Monoclinic As2SSe2 from first principles

The starting structure is that of As2Se3 (C2/m), with 1/3 of the Se replaced by S in one ordered arrangement.

How was it computed?
We optimised the atoms and lattice with plane-wave PBE+D3(BJ) in VASP, keeping the symmetry. We then ran the hybrid HSE06@PBE (GPAW) on the result.

Computing times, on virtual CPUs of a shared server
Method | k-points | One run
PBE+D3(BJ) (VASP) | 7×7×3 | not given
r2SCAN+D3(BJ) (GPAW) | 7×7×3 | 8.5 min on 2 CPUs
HSE06@PBE (GPAW) | 4×4×2 | 5.1 min on 2 CPUs
One run is the wall time to compute the 10-atom cell from scratch, at fixed geometry with those k-points, plus any analysis of its bands, orbitals and charges, which differs between methods.

The HSE06@PBE k-mesh misses a band edge, which was reached by a step of 0.32 eV along the PBE+D3(BJ) bands. The formation energy's elemental references include the S8 molecule.

Where are the atoms?
{"space_group": "Cm (No. 8)", "abc_angstrom": [13.199, 3.698, 9.139], "angles": [90, 96.2, 90], "sites": [["S", "2a", 0.2293, 0, 0.6538], ["S", "2a", 0.6313, 0, 0.9628], ["As", "2a", 0.3839, 0, 0.561], ["As", "2a", 0.6169, 0, 0.4498], ["As", "2a", 0.794, 0, 0.8575], ["As", "2a", 0.1964, 0, 0.1329], ["Se", "2a", 0.9702, 0, 0.7213], ["Se", "2a", 0.028, 0, 0.2939], ["Se", "2a", 0.7771, 0, 0.3332], ["Se", "2a", 0.373, 0, 0.0338]]}

What does the calculation predict?
Band gap (eV): PBE+D3(BJ) gives 0.69, HSE06@PBE gives 1.17
Formation energy (eV/atom): PBE+D3(BJ) gives −0.153
Volume per atom (Å³): PBE+D3(BJ) gives 22.17

In PBE+D3(BJ) the gap is indirect; the valence edge is mainly Se p and S p; the conduction edge is mainly As p.

What is known of its stability?
At 0 K, PBE+D3(BJ) finds no imaginary vibration at the zone centre.